Relaxed structures: PbFe2P4O14

One point defect at a time was put into PbFe2P4O14: O vacancy (site 5 of 7); Pb-on-Fe antisite (site 2 of 2). The perfect cell has 42 atoms. Its lattice was held, and the atoms relaxed.

PbFe2P4O14 (P-1), spin-polarized, not the ground state, relaxed in HSE06:
{"group": "P-1", "cell": {"a": 4.843, "b": 7.119, "c": 7.943, "alpha": 89.52, "beta": 87.19, "gamma": 73.76}, "sites": [["Fe", "1b", 0, 0, 0.5], ["Fe", "1e", 0.5, 0.5, 0], ["O", "2i", 0.0819, 0.2038, 0.3545], ["O", "2i", 0.1291, 0.6491, 0.9097], ["O", "2i", 0.1848, 0.095, 0.7065], ["O", "2i", 0.1987, 0.4418, 0.6506], ["O", "2i", 0.2925, 0.4431, 0.2025], ["O", "2i", 0.373, 0.8255, 0.4263], ["O", "2i", 0.4807, 0.2428, 0.8842], ["P", "2i", 0.0234, 0.3845, 0.2484], ["P", "2i", 0.3846, 0.2278, 0.7038], ["Pb", "1a", 0, 0, 0]]}

PbFe2P4O14 (P-1), spin-polarized, not the ground state, relaxed in r2SCAN+rVV10:
{"group": "P-1", "cell": {"a": 4.786, "b": 7.127, "c": 7.825, "alpha": 89.68, "beta": 87.89, "gamma": 72.8}, "sites": [["Fe", "1b", 0, 0, 0.5], ["Fe", "1e", 0.5, 0.5, 0], ["O", "2i", 0.095, 0.193, 0.3476], ["O", "2i", 0.1084, 0.6449, 0.9196], ["O", "2i", 0.1849, 0.4469, 0.6493], ["O", "2i", 0.1852, 0.0968, 0.7063], ["O", "2i", 0.3199, 0.4335, 0.2107], ["O", "2i", 0.3785, 0.8164, 0.435], ["O", "2i", 0.4896, 0.2424, 0.8836], ["P", "2i", 0.0417, 0.3795, 0.2465], ["P", "2i", 0.3827, 0.2312, 0.7011], ["Pb", "1a", 0, 0, 0]]}

A neutral O vacancy (site 5 of 7) in PbFe2P4O14 (P-1), 42-atom cell, spin-polarized, not the ground state, relaxed in HSE06:
41
Lattice="-2.8301 6.8445 -0.0021 -4.4769 -0.037 7.92 5.2085 -0.0686 7.9481" pbc="T T T"
O -3.862 6.13 2.347
O 0.988 1.354 2.648
O -1.202 5.611 3.336
Fe 0.237 0.01 3.916
O -1.227 1.149 4.565
O 2.061 3.042 5.123
O -2.719 2.989 5.191
O -3.288 5.441 5.172
O 1.35 0.66 5.521
P 2.573 1.58 5.543
P -2.258 1.507 5.586
P -3.423 4.18 5.971
P 1.375 4.202 5.967
O -4.852 3.823 6.265
O 0.002 3.742 6.395
O -1.686 1.583 7.032
O 3.079 1.662 6.988
O 2.279 4.437 7.187
O -2.61 4.35 7.281
Pb 0.297 -0.009 7.829
Fe -1.086 3.356 7.966
Pb -7.183 6.769 8.075
O -4.379 2.378 8.557
O 0.298 2.274 8.818
O -5.229 5.169 8.802
O -0.506 4.975 8.988
O 2.645 2.989 9.474
P -3.335 2.606 9.725
P 1.307 2.532 9.969
P -4.636 5.226 10.235
O -3.428 6.172 10.224
P 0.125 5.145 10.384
O -4.114 3.773 10.599
O 1.388 1.292 10.803
O 0.645 3.694 10.828
O -0.872 5.524 11.428
Fe 0.531 -0.073 11.925
O -0.862 1.198 12.448
O -3.15 5.402 13.041
O 1.714 0.55 13.562
Fe -0.682 3.303 15.828

A neutral O vacancy (site 5 of 7) in PbFe2P4O14 (P-1), 42-atom cell, spin-polarized, not the ground state, relaxed in PBEsol:
41
Lattice="-2.7732 6.8251 0.0205 -4.4846 -0.0512 7.895 5.1618 -0.0183 7.8921" pbc="T T T"
Pb -2.685 6.801 0.141
O 0.991 1.341 2.636
O -1.166 5.6 3.359
Fe 0.231 0.025 3.896
O -1.232 1.161 4.529
O 2.046 3.069 5.1
O -2.738 2.981 5.183
O -3.271 5.456 5.177
O 1.338 0.664 5.523
P 2.565 1.596 5.524
P -2.257 1.493 5.582
P 1.341 4.229 5.946
P -3.443 4.182 5.971
O -4.895 3.842 6.231
O -0.068 3.778 6.308
O -1.661 1.569 7.03
O 3.106 1.67 6.97
O 2.201 4.443 7.212
O -2.643 4.336 7.306
Pb 0.266 -0.004 7.795
Fe -1.069 3.373 7.918
O -4.32 2.372 8.488
O 0.348 2.311 8.73
O -5.229 5.175 8.762
O -0.537 4.992 8.944
O 2.706 3 9.468
P -3.288 2.589 9.688
P 1.338 2.548 9.917
P -4.614 5.227 10.199
O 1.344 6.101 10.225
O -3.407 6.193 10.171
P 0.128 5.168 10.339
O -4.08 3.767 10.564
O 1.385 1.287 10.746
O 0.657 3.706 10.788
O -0.866 5.521 11.414
Fe 0.492 -0.049 11.861
O -0.887 1.226 12.365
O -3.153 5.436 13.001
O 1.668 0.566 13.522
Fe -0.699 3.336 15.767

A neutral O vacancy (site 5 of 7) in PbFe2P4O14 (P-1), 42-atom cell, spin-polarized, not the ground state, relaxed in r2SCAN:
41
Lattice="-2.7742 6.8273 0.0036 -4.4746 -0.066 7.8836 5.1587 -0.0399 7.8853" pbc="T T T"
O 1.009 1.339 2.622
O -1.158 5.58 3.345
Fe 0.225 0.006 3.884
O -1.235 1.162 4.51
O 2.03 3.062 5.091
O -2.736 2.979 5.164
O -3.276 5.444 5.156
O 1.338 0.665 5.492
P 2.555 1.596 5.498
P -2.253 1.498 5.555
P -3.438 4.175 5.945
P 1.327 4.214 5.939
O -4.88 3.828 6.21
O -0.071 3.77 6.304
O 3.089 1.662 6.94
O -1.665 1.565 6.996
O 2.192 4.41 7.197
O -2.641 4.328 7.27
Pb 0.317 -0.027 7.789
Fe -1.092 3.337 7.927
Pb -7.178 6.746 7.982
O -4.308 2.357 8.476
O 0.362 2.3 8.716
O -5.211 5.139 8.754
O -0.524 4.973 8.939
O 2.706 2.968 9.463
P -3.285 2.565 9.669
P 1.34 2.524 9.903
P -4.602 5.192 10.182
O 1.346 6.064 10.22
O -3.399 6.15 10.161
P 0.133 5.137 10.329
O -4.06 3.739 10.542
O 1.38 1.263 10.718
O 0.664 3.681 10.765
O -0.855 5.49 11.396
Fe 0.495 -0.078 11.849
O -0.888 1.212 12.341
O -3.143 5.412 13.004
O 1.671 0.557 13.485
Fe -0.699 3.309 15.742

A neutral O vacancy (site 5 of 7) in PbFe2P4O14 (P-1), 42-atom cell, spin-polarized, not the ground state, relaxed in r2SCAN+rVV10:
41
Lattice="-2.7272 6.7889 0.0152 -4.4729 -0.0825 7.834 5.0996 -0.0148 7.8036" pbc="T T T"
Pb 0.027 0.009 0.048
O 1.033 1.315 2.584
O -1.131 5.522 3.345
Fe 0.211 0.005 3.842
O -1.236 1.182 4.452
O 1.983 3.07 5.047
O -2.752 2.968 5.128
O -3.27 5.437 5.135
O 1.324 0.663 5.439
P 2.528 1.61 5.437
P -2.248 1.493 5.51
P -3.453 4.162 5.911
P 1.275 4.214 5.902
O -4.901 3.824 6.154
O -0.137 3.787 6.229
O -1.653 1.552 6.947
O 3.075 1.663 6.877
O -2.669 4.303 7.244
O 2.117 4.376 7.179
Pb 0.33 -0.04 7.733
Fe -1.109 3.307 7.878
O -4.264 2.33 8.391
O 0.394 2.311 8.612
O -5.196 5.098 8.696
O -0.549 4.957 8.873
O 2.732 2.944 9.417
P -3.246 2.526 9.591
P 1.35 2.511 9.819
P -4.58 5.146 10.118
O -3.388 6.119 10.093
O 1.323 6.053 10.136
P 0.122 5.114 10.258
O -4.012 3.699 10.467
O 1.363 1.235 10.612
O 0.667 3.661 10.683
O -0.862 5.441 11.339
Fe -2.277 6.714 11.764
O -0.916 1.239 12.219
O -3.155 5.415 12.946
O 1.625 0.566 13.369
Fe -0.733 3.312 15.623

A neutral Pb-on-Fe antisite (site 2 of 2) in PbFe2P4O14 (P-1), 42-atom cell, spin-polarized, not the ground state, relaxed in HSE06:
{"group": "P-1", "cell": {"a": 7.407, "b": 9.098, "c": 9.503, "alpha": 117.29, "beta": 102.49, "gamma": 100.6}, "sites": [["Fe", "1d", 0.5, 0, 0], ["Fe", "2i", 0.0013, 0.7464, 0.2519], ["O", "2i", 0.087, 0.2739, 0.9787], ["O", "2i", 0.0976, 0.7826, 0.494], ["O", "2i", 0.157, 0.1061, 0.6778], ["O", "2i", 0.1644, 0.6011, 0.1791], ["O", "2i", 0.2004, 0.3942, 0.2837], ["O", "2i", 0.2109, 0.9486, 0.3127], ["O", "2i", 0.2218, 0.4651, 0.8408], ["O", "2i", 0.2378, 0.924, 0.8075], ["O", "2i", 0.3315, 0.5854, 0.6764], ["O", "2i", 0.3608, 0.0764, 0.1667], ["O", "2i", 0.4323, 0.481, 0.1507], ["O", "2i", 0.4362, 0.0086, 0.6545], ["O", "2i", 0.4464, 0.7749, 0.9877], ["O", "2i", 0.4521, 0.2457, 0.4862], ["P", "2i", 0.211, 0.4389, 0.1469], ["P", "2i", 0.2213, 0.9546, 0.6591], ["P", "2i", 0.3869, 0.5896, 0.8437], ["P", "2i", 0.3912, 0.0685, 0.329], ["Pb", "1a", 0, 0, 0], ["Pb", "1g", 0, 0.5, 0.5], ["Pb", "1h", 0.5, 0.5, 0.5]]}

A neutral Pb-on-Fe antisite (site 2 of 2) in PbFe2P4O14 (P-1), 42-atom cell, spin-polarized, not the ground state, relaxed in PBEsol:
{"group": "P-1", "cell": {"a": 7.367, "b": 9.08, "c": 9.43, "alpha": 117.22, "beta": 101.86, "gamma": 100.55}, "sites": [["Fe", "1d", 0.5, 0, 0], ["Fe", "2i", 0.0009, 0.7468, 0.2522], ["O", "2i", 0.0846, 0.273, 0.9806], ["O", "2i", 0.0945, 0.78, 0.4945], ["O", "2i", 0.1616, 0.109, 0.6769], ["O", "2i", 0.1692, 0.6055, 0.1793], ["O", "2i", 0.2023, 0.3978, 0.2886], ["O", "2i", 0.206, 0.9502, 0.314], ["O", "2i", 0.2151, 0.4669, 0.8409], ["O", "2i", 0.2342, 0.9246, 0.8107], ["O", "2i", 0.3331, 0.5934, 0.6792], ["O", "2i", 0.36, 0.0857, 0.1701], ["O", "2i", 0.4346, 0.4796, 0.1471], ["O", "2i", 0.4372, 0.0028, 0.6502], ["O", "2i", 0.4402, 0.2492, 0.493], ["O", "2i", 0.4414, 0.7786, 0.9944], ["P", "2i", 0.212, 0.44, 0.1471], ["P", "2i", 0.2204, 0.9531, 0.6591], ["P", "2i", 0.3841, 0.5937, 0.8472], ["P", "2i", 0.3874, 0.0736, 0.3318], ["Pb", "1a", 0, 0, 0], ["Pb", "1g", 0, 0.5, 0.5], ["Pb", "1h", 0.5, 0.5, 0.5]]}

A neutral Pb-on-Fe antisite (site 2 of 2) in PbFe2P4O14 (P-1), 42-atom cell, spin-polarized, not the ground state, relaxed in r2SCAN:
{"group": "P-1", "cell": {"a": 7.369, "b": 9.065, "c": 9.423, "alpha": 117.23, "beta": 102.1, "gamma": 100.34}, "sites": [["Fe", "1d", 0.5, 0, 0], ["Fe", "2i", 0.0017, 0.7463, 0.2526], ["O", "2i", 0.0891, 0.274, 0.9788], ["O", "2i", 0.1007, 0.7828, 0.4947], ["O", "2i", 0.1618, 0.1094, 0.6745], ["O", "2i", 0.1697, 0.6043, 0.177], ["O", "2i", 0.1992, 0.3969, 0.2853], ["O", "2i", 0.2041, 0.9514, 0.3108], ["O", "2i", 0.2155, 0.4671, 0.8393], ["O", "2i", 0.2383, 0.9283, 0.81], ["O", "2i", 0.3323, 0.5956, 0.6807], ["O", "2i", 0.3629, 0.0857, 0.1712], ["O", "2i", 0.4354, 0.4788, 0.1485], ["O", "2i", 0.4399, 0.0071, 0.6516], ["O", "2i", 0.4403, 0.7774, 0.9943], ["O", "2i", 0.4455, 0.247, 0.4932], ["P", "2i", 0.213, 0.4399, 0.1461], ["P", "2i", 0.2239, 0.9563, 0.6586], ["P", "2i", 0.3833, 0.5937, 0.8464], ["P", "2i", 0.3878, 0.0724, 0.332], ["Pb", "1a", 0, 0, 0], ["Pb", "1g", 0, 0.5, 0.5], ["Pb", "1h", 0.5, 0.5, 0.5]]}

A neutral Pb-on-Fe antisite (site 2 of 2) in PbFe2P4O14 (P-1), 42-atom cell, spin-polarized, not the ground state, relaxed in r2SCAN+rVV10:
{"group": "P-1", "cell": {"a": 7.316, "b": 9.021, "c": 9.322, "alpha": 117.11, "beta": 101.75, "gamma": 100.26}, "sites": [["Fe", "1d", 0.5, 0, 0], ["Fe", "2i", 0.0023, 0.7466, 0.2533], ["O", "2i", 0.0898, 0.2752, 0.9792], ["O", "2i", 0.1021, 0.7841, 0.4956], ["O", "2i", 0.1676, 0.1134, 0.6734], ["O", "2i", 0.1758, 0.6083, 0.1771], ["O", "2i", 0.1976, 0.9552, 0.3101], ["O", "2i", 0.1996, 0.3992, 0.2869], ["O", "2i", 0.209, 0.4694, 0.8379], ["O", "2i", 0.2394, 0.9317, 0.8122], ["O", "2i", 0.333, 0.6025, 0.6831], ["O", "2i", 0.3639, 0.092, 0.1739], ["O", "2i", 0.4351, 0.7794, 0.9991], ["O", "2i", 0.4384, 0.477, 0.1456], ["O", "2i", 0.4406, 0.2492, 0.4983], ["O", "2i", 0.4433, 0.0055, 0.6488], ["P", "2i", 0.2153, 0.4415, 0.1459], ["P", "2i", 0.2266, 0.9584, 0.6586], ["P", "2i", 0.3802, 0.597, 0.8485], ["P", "2i", 0.3848, 0.0761, 0.3346], ["Pb", "1a", 0, 0, 0], ["Pb", "1g", 0, 0.5, 0.5], ["Pb", "1h", 0.5, 0.5, 0.5]]}
